Relaxed structures: InGa2Al3As2P4

One point defect at a time was put into InGa2Al3As2P4: Ga-on-Al antisite (site 2 of 3); Al vacancy (site 3 of 3); In-on-Al antisite (site 3 of 3). The perfect cell has 36 atoms. Its lattice was held, and the atoms relaxed.

A neutral Ga-on-Al antisite (site 2 of 3) in InGa2Al3As2P4 (P1), 36-atom cell, relaxed in PBEsol:
36
Lattice="-3.9659 4.5647 6.4404 1.9797 -5.7154 6.4452 7.9127 4.5573 6.4338" pbc="T T T"
In 0.012 2.228 3.255
P 2.101 1.053 4.054
Al 1.995 1.043 6.43
Al -1.951 1.163 6.425
Ga 5.864 1.197 6.481
As 1.965 -3.448 7.112
As 1.961 3.4 7.103
P -0.02 0.025 7.262
P 3.968 -0.019 7.256
P -1.978 3.407 7.259
P 5.919 3.445 7.252
Ga 5.886 -3.394 9.649
Ga -0.055 0.033 9.647
Ga 4.011 0.004 9.635
Ga -1.933 3.432 9.64
Ga 5.882 3.454 9.636
In 1.988 3.357 9.692
P 5.837 -1.202 10.502
As 1.966 -1.011 10.493
P -0.105 2.225 10.502
P 4.077 2.188 10.492
As 7.901 2.41 10.49
P 5.833 5.646 10.494
As 1.959 5.832 10.486
Al 1.904 -1.091 12.931
Al 5.967 -1.132 12.867
Al 3.967 2.18 12.868
Al 0.028 2.299 12.867
Al 7.839 2.331 12.928
Al 3.966 9.03 12.865
As 3.935 4.539 13.547
P 5.936 1.114 13.701
P 1.957 1.16 13.703
Ga 5.983 1.14 16.083
In 3.964 4.499 16.134
P 6.052 3.325 16.936

A neutral Al vacancy (site 3 of 3) in InGa2Al3As2P4 (P1), 36-atom cell, spin-polarized, relaxed in PBEsol:
35
Lattice="-3.9659 4.5647 6.4404 1.9797 -5.7154 6.4452 7.9127 4.5573 6.4338" pbc="T T T"
In -0.044 2.194 3.247
Ga 3.821 2.271 3.235
P 2.033 0.953 4.014
Al 2.042 1.09 6.373
Al -0.07 -2.191 6.549
Al 5.894 1.231 6.524
Al -3.917 4.464 6.48
As 2.273 3.578 6.645
As 2.013 -3.419 7.084
P -1.896 3.396 7.243
P 5.942 3.482 7.244
P 3.988 -0.009 7.277
P 0.01 0.103 7.251
In 2.157 3.467 9.467
Ga -0.146 0.092 9.618
Ga -1.925 3.341 9.606
Ga 5.908 3.429 9.586
Ga 3.924 -0.048 9.683
In 7.719 -0.18 9.992
As 1.835 -1.021 10.45
P 0.023 2.297 10.405
P 4.094 2.175 10.483
As 7.903 2.368 10.536
P 5.762 5.614 10.515
As 1.957 5.864 10.48
P 5.515 -1.392 10.869
Al 0.09 2.33 12.825
Al 1.977 -1.076 12.872
Al 4.027 2.176 12.904
Al 5.922 5.696 12.895
P 5.99 1.095 13.682
P 1.986 1.17 13.716
As 3.9 4.507 13.745
Ga 5.971 1.19 16.018
P 6.008 3.352 16.979

A neutral In-on-Al antisite (site 3 of 3) in InGa2Al3As2P4 (P1), 36-atom cell, relaxed in PBEsol:
36
Lattice="-3.9659 4.5647 6.4404 1.9797 -5.7154 6.4452 7.9127 4.5573 6.4338" pbc="T T T"
In 0.014 2.227 3.257
P 2.101 1.053 4.043
Al 1.978 1.025 6.413
Al -1.942 1.165 6.417
Al -0.057 -2.21 6.514
Al 5.874 1.18 6.483
As 1.964 -3.452 7.124
P 3.952 -0.017 7.23
As 1.855 3.339 7.151
P -0.021 0.031 7.267
P -1.977 3.401 7.264
P 6.019 3.385 7.313
Ga 5.884 -3.415 9.605
Ga 3.991 0.014 9.599
Ga -1.933 3.43 9.643
Ga -0.055 0.036 9.652
In 1.981 3.36 9.728
Ga 5.903 3.445 9.676
P 5.834 -1.205 10.36
As 1.966 -1.013 10.485
P -0.114 2.222 10.515
P 4.081 2.182 10.492
As 7.916 2.398 10.515
P 5.836 5.65 10.493
As 1.956 5.848 10.488
Al 1.88 -1.097 12.917
In 5.968 -1.13 12.865
Al 3.961 2.194 12.865
Al 0.017 2.292 12.871
Al 3.985 9.033 12.883
As 3.946 4.543 13.518
P 1.956 1.149 13.672
P 5.934 1.233 13.754
Ga 5.984 1.162 16.114
In 3.982 4.507 16.1
P 6.051 3.342 16.958
